Relaxed structures: CoTi2Se4

Films of CoTi2Se4 were cut with (001) or (110) faces. Each has the bulk's composition, and bare surfaces. The in-plane lattice was held at the bulk's, and all atoms relaxed.

The (001) surface of CoTi2Se4 (C2/m), 10.7 Å film, spin-polarized, relaxed in PBEsol:
14
Lattice="6.6829 0.0002 0 -0.9128 3.3713 0 0 0 23.1325" pbc="T T F"
Se 3.174 0.859 6.555
Ti 4.984 1.349 7.947
Se 0.614 1.976 8.439
Co 2.581 0.699 8.885
Se 3.656 2.799 9.39
Ti 0.191 0.052 10.264
Se 2.359 0.639 11.298
Se 5.513 1.493 11.834
Ti 0.998 2.079 12.868
Se 3.303 2.704 13.742
Co 5.291 1.433 14.248
Se 0.575 0.156 14.693
Ti 2.888 0.782 15.186
Se 4.698 1.272 16.578

The (001) surface of CoTi2Se4 (C2/m), 10.7 Å film, spin-polarized, relaxed in r2SCAN (doubtful):
14
Lattice="6.9208 -0.0006 0 -0.9457 3.4928 0 0 0 23.1325" pbc="T T F"
Se 3.42 0.926 6.252
Ti 4.997 1.353 7.817
Se 0.452 1.997 8.392
Co 2.615 0.708 8.708
Se 3.804 2.904 9.294
Ti 0.228 0.062 10.287
Se 2.401 0.65 11.315
Se 5.751 1.557 11.818
Ti 1.003 2.146 12.846
Se 3.402 2.796 13.838
Co 5.537 1.499 14.425
Se 0.779 0.211 14.741
Ti 3.155 0.854 15.315
Se 4.732 1.281 16.88

The (110) surface of CoTi2Se4 (C2/m), 10.0 Å film, spin-polarized, relaxed in PBEsol:
21
Lattice="5.9995 0.0011 0 -2.9216 6.0104 0 0 0 22.2438" pbc="T T F"
Se -2.034 5.264 6.449
Se 1.766 2.494 6.971
Ti -0.073 4.028 7.308
Co 0.115 1.042 7.834
Se 1.034 5.973 8.167
Ti 2.915 4.326 8.584
Se -1.057 2.784 9.078
Se 0.977 0.265 9.845
Ti 0.109 4.864 10.34
Se 2.018 3.243 10.678
Co 0 2.031 11.122
Se 3.982 0.819 11.566
Ti 2.97 5.208 11.904
Se -0.976 3.797 12.398
Se 1.058 1.277 13.166
Ti 0.163 5.746 13.66
Se 2.045 4.1 14.077
Co -0.115 3.019 14.41
Ti 0.073 0.033 14.936
Se 4.234 1.568 15.273
Se -0.887 4.808 15.795

The (110) surface of CoTi2Se4 (C2/m), 10.0 Å film, spin-polarized, relaxed in r2SCAN (doubtful):
21
Lattice="6.2581 -0.0358 0 -3.0846 6.1957 0 0 0 22.2438" pbc="T T F"
Se -2.018 5.073 6.19
Se 1.76 2.557 6.784
Ti -0.056 4.065 7.227
Co 0.305 0.737 7.597
Se 1.13 6.03 8.023
Ti 3.072 4.386 8.396
Se -1.158 2.928 9.042
Se 1.009 0.143 9.827
Ti 0.12 4.929 10.195
Se 2.103 3.438 10.616
Co -0.012 2.087 11.122
Se 4.131 0.701 11.628
Ti 3.029 5.405 12.049
Se -1.033 4.031 12.416
Se 1.133 1.246 13.202
Ti 0.077 5.948 13.848
Se 2.019 4.304 14.221
Co -0.329 3.438 14.647
Ti 0.032 0.11 15.017
Se 4.474 1.581 15.46
Se -1.091 5.297 16.054
